Relaxed structures: ZrHf3O8

One point defect at a time was put into ZrHf3O8: O vacancy (site 2 of 4); Zr-on-Hf antisite (site 1 of 2). The perfect cell has 24 atoms. Its lattice was held, and the atoms relaxed.

ZrHf3O8 (P2/m), relaxed in r2SCAN (VASP):
{"group": "P2/m", "cell": {"a": 4.83, "b": 3.219, "c": 9.661, "beta": 90.07}, "sites": [["Hf", "1d", 0.5, 0, 0], ["Hf", "2n", 0.0001, 0.5, 0.2482], ["O", "2m", 0.1925, 0, 0.6549], ["O", "2m", 0.195, 0, 0.1514], ["O", "2n", 0.3029, 0.5, 0.4013], ["O", "2n", 0.3057, 0.5, 0.903], ["Zr", "1g", 0.5, 0, 0.5]]}

ZrHf3O8 (P2/m), relaxed in PBE (CP2K):
{"group": "P2/m", "cell": {"a": 4.84, "b": 3.23, "c": 9.673, "beta": 90.05}, "sites": [["Hf", "1d", 0.5, 0, 0], ["Hf", "2n", 0.0002, 0.5, 0.7522], ["O", "2m", 0.1916, 0, 0.6558], ["O", "2m", 0.1943, 0, 0.1515], ["O", "2n", 0.3029, 0.5, 0.4014], ["O", "2n", 0.3066, 0.5, 0.9035], ["Zr", "1g", 0.5, 0, 0.5]]}

A neutral O vacancy (site 2 of 4) in ZrHf3O8 (P2/m), 24-atom cell, relaxed in r2SCAN (VASP):
23
Lattice="-4.8297 3.2193 0.0029 4.8297 3.2193 -0.0029 0.0057 -3.2193 -9.6615" pbc="T T T"
Hf -2.394 0 -9.633
O -1.476 -1.623 -8.705
O -1.476 1.623 -8.705
O -3.893 0 -8.201
O 0.91 0 -8.169
Hf 0.001 -1.625 -7.258
Hf 0.001 1.625 -7.258
O -0.951 3.219 -6.337
O -3.341 1.555 -5.809
O 1.488 1.664 -5.812
Zr 2.36 0 -4.883
Zr -2.331 0 -4.826
O -1.449 1.636 -3.895
O 3.38 1.583 -3.898
O 0.924 0 -3.343
O 0.959 3.219 -3.311
Hf 0.006 1.618 -2.4
Hf 0.006 4.82 -2.4
O 3.869 3.219 -1.47
O -0.938 3.219 -1.448
O 1.471 1.6 -0.922
O 1.471 4.838 -0.922
Hf 2.4 3.219 -0.009

A neutral O vacancy (site 2 of 4) in ZrHf3O8 (P2/m), 24-atom cell, relaxed in LDA (VASP):
23
Lattice="-4.7874 3.1917 0.0024 4.7874 3.1917 -0.0024 0.0048 -3.1917 -9.576" pbc="T T T"
Hf -2.367 0 -9.54
O -1.462 -1.614 -8.62
O -1.462 1.614 -8.62
O -3.859 0 -8.124
O 0.895 0 -8.1
Hf 0.006 -1.619 -7.189
Hf 0.006 1.619 -7.189
O -0.95 3.192 -6.279
O -3.285 1.504 -5.779
O 1.503 1.688 -5.782
Zr 2.294 0 -4.875
Zr -2.293 0 -4.737
O 3.344 1.542 -3.859
O -1.443 1.65 -3.857
O 0.9 0 -3.326
O 0.963 3.192 -3.283
Hf -0.001 1.605 -2.38
Hf -0.001 4.779 -2.38
O 3.828 3.192 -1.463
O -0.922 3.192 -1.426
O 1.458 1.581 -0.915
O 1.458 4.802 -0.915
Hf 2.37 3.192 -0.007

A neutral O vacancy (site 2 of 4) in ZrHf3O8 (P2/m), 24-atom cell, relaxed in PBE (CP2K):
23
Lattice="-4.8396 3.2296 0.0022 4.8396 3.2296 -0.0022 0.0043 -3.2296 -9.6734" pbc="T T T"
Hf -2.398 0 -9.643
O -1.486 -1.628 -8.715
O -1.486 1.628 -8.715
O -3.905 0 -8.214
O 0.9 0 -8.177
Hf 0 -1.632 -7.272
Hf 0 1.632 -7.272
O -0.944 3.23 -6.348
O -3.344 1.559 -5.823
O 1.495 1.671 -5.825
Zr 2.357 0 -4.897
Zr -2.329 0 -4.83
O -1.454 1.636 -3.901
O 3.386 1.593 -3.904
O 0.923 0 -3.337
O 0.946 3.23 -3.309
Hf 0.007 1.625 -2.401
Hf 0.007 4.834 -2.401
O -0.937 3.23 -1.45
O 3.882 3.23 -1.469
O 1.48 1.608 -0.918
O 1.48 4.852 -0.918
Hf 2.405 3.23 -0.012

A neutral Zr-on-Hf antisite (site 1 of 2) in ZrHf3O8 (P2/m), 24-atom cell, relaxed in r2SCAN (VASP):
24
Lattice="-4.8297 3.2193 0.0029 4.8297 3.2193 -0.0029 0.0057 -3.2193 -9.6615" pbc="T T T"
Hf -2.409 0.001 -9.652
Hf 2.421 -0.001 -9.655
O -1.477 -1.61 -8.71
O -1.465 1.61 -8.725
O -3.884 0.005 -8.195
O 0.945 -0.005 -8.198
Hf -0.001 -1.61 -7.261
Hf 0.01 1.61 -7.266
O -0.925 0.005 -6.328
O -0.925 3.214 -6.328
O -3.37 1.61 -5.781
O 1.472 1.61 -5.799
Zr -2.412 0.001 -4.838
Zr 2.418 -0.001 -4.841
O -1.466 1.61 -3.877
O 3.364 1.61 -3.899
O 0.938 0.019 -3.342
O 0.938 3.2 -3.342
Hf 0.001 1.61 -2.398
Zr 0.002 4.829 -2.399
O -0.947 3.2 -1.456
O 3.883 3.238 -1.458
O 1.482 1.61 -0.937
O 1.482 4.829 -0.919

A neutral Zr-on-Hf antisite (site 1 of 2) in ZrHf3O8 (P2/m), 24-atom cell, relaxed in LDA (VASP):
24
Lattice="-4.7874 3.1917 0.0024 4.7874 3.1917 -0.0024 0.0048 -3.1917 -9.576" pbc="T T T"
Hf -2.389 0.001 -9.568
Hf 2.399 -0.001 -9.57
O -1.465 -1.596 -8.633
O -1.452 1.596 -8.647
O -3.851 0.006 -8.122
O 0.937 -0.006 -8.124
Hf -0.002 -1.596 -7.193
Hf 0.01 1.596 -7.2
O -0.92 0.006 -6.268
O -0.92 3.186 -6.268
O -3.341 1.596 -5.727
O 1.459 1.596 -5.744
Zr -2.391 0.001 -4.794
Zr 2.396 -0.001 -4.796
O 3.335 1.596 -3.864
O -1.453 1.596 -3.844
O 0.931 0.017 -3.315
O 0.931 3.174 -3.315
Hf 0 1.596 -2.379
Zr 0.002 4.788 -2.381
O -0.938 3.175 -1.445
O 3.849 3.208 -1.447
O 1.467 1.596 -0.929
O 1.468 4.788 -0.914

A neutral Zr-on-Hf antisite (site 1 of 2) in ZrHf3O8 (P2/m), 24-atom cell, relaxed in PBE (CP2K):
24
Lattice="-4.8396 3.2296 0.0022 4.8396 3.2296 -0.0022 0.0043 -3.2296 -9.6734" pbc="T T T"
Hf -2.416 0.002 -9.662
Hf 2.424 -0.002 -9.664
O -1.484 -1.615 -8.724
O -1.474 1.615 -8.739
O -3.897 0.004 -8.204
O 0.942 -0.004 -8.207
Hf -0.003 -1.615 -7.275
Hf 0.007 1.615 -7.277
O -0.923 0.004 -6.345
O -0.923 3.226 -6.345
O -3.377 1.615 -5.79
O 1.473 1.615 -5.806
Zr -2.417 0.001 -4.846
Zr 2.422 -0.001 -4.848
O -1.47 1.615 -3.885
O 3.37 1.615 -3.907
O 0.936 0.021 -3.339
O 0.936 3.208 -3.339
Hf 0.002 1.615 -2.398
Zr 0.002 4.844 -2.396
O -0.947 3.206 -1.457
O 3.893 3.253 -1.459
O 1.49 1.615 -0.932
O 1.491 4.844 -0.912
